Relaxed structures: W2RuAg

Superlattices of W2RuAg and W2RhAg were built with (110) interfaces. Each has n planes of Ru and then n of Rh, and n was varied. Each stands free: its atoms and lattice relaxed, so the two kinds of layer share one in-plane lattice. The two pure crystals are given unstrained, in the same structure.

W4RuRhAg2 (P4/mmm), 1 + 1 superlattice, unstable to distortion according to a learned potential, relaxed in PBEsol (Quantum ESPRESSO):
{"group": "P4/mmm", "cell": {"a": 5.464, "c": 4.041}, "sites": [["Ag", "2f", 0, 0.5, 0], ["Rh", "1c", 0.5, 0.5, 0], ["Ru", "1a", 0, 0, 0], ["W", "4k", 0.2468, 0.2468, 0.5]]}

W4RuRhAg2 (Pmma), 2 + 2 superlattice, unstable to distortion according to a learned potential, relaxed in PBEsol (Quantum ESPRESSO):
{"group": "Pmma", "cell": {"a": 5.449, "b": 4.057, "c": 10.912}, "sites": [["Ag", "2e", 0.25, 0, 0.3755], ["Ag", "2e", 0.25, 0, 0.875], ["Rh", "2e", 0.25, 0, 0.623], ["Ru", "2e", 0.25, 0, 0.1269], ["W", "2b", 0, 0.5, 0], ["W", "2d", 0, 0.5, 0.5], ["W", "4j", 0.0043, 0.5, 0.2486]]}

W2RhAg (P4/mmm), unstable to distortion according to a learned potential, relaxed in PBEsol (Quantum ESPRESSO):
{"group": "P4/mmm", "cell": {"a": 3.831, "c": 4.113}, "sites": [["Ag", "1a", 0, 0, 0], ["Rh", "1c", 0.5, 0.5, 0], ["W", "2e", 0, 0.5, 0.5]]}
